Relaxed structures from a DFT study of InAs (F-43m) with C on 3.7% of the As sites (6.6×10²⁰ cm⁻³); periodic array of neutral dopants, at the undoped r2SCAN+rVV10 lattice

They can include metastable forms, forms that only their symmetry keeps from distorting, and reference structures, such as a clean host or a free molecule. Many lattices were held, and may come from another functional.

A doped cell (In27CAs26), relaxed in r2SCAN on the undoped crystal's lattice:
{"group": "F-43m", "cell": {"a": 18.247}, "sites": [["As", "16e", 0.0834, 0.0834, 0.9166], ["As", "16e", 0.0835, 0.0835, 0.5835], ["As", "24g", 0.0826, 0.25, 0.75], ["As", "48h", 0.0861, 0.0861, 0.2518], ["C", "4c", 0.25, 0.25, 0.25], ["In", "4a", 0, 0, 0], ["In", "16e", 0.167, 0.167, 0.667], ["In", "16e", 0.1789, 0.1789, 0.3211], ["In", "24f", 0, 0, 0.3326], ["In", "48h", 0.0015, 0.1663, 0.1663]]}
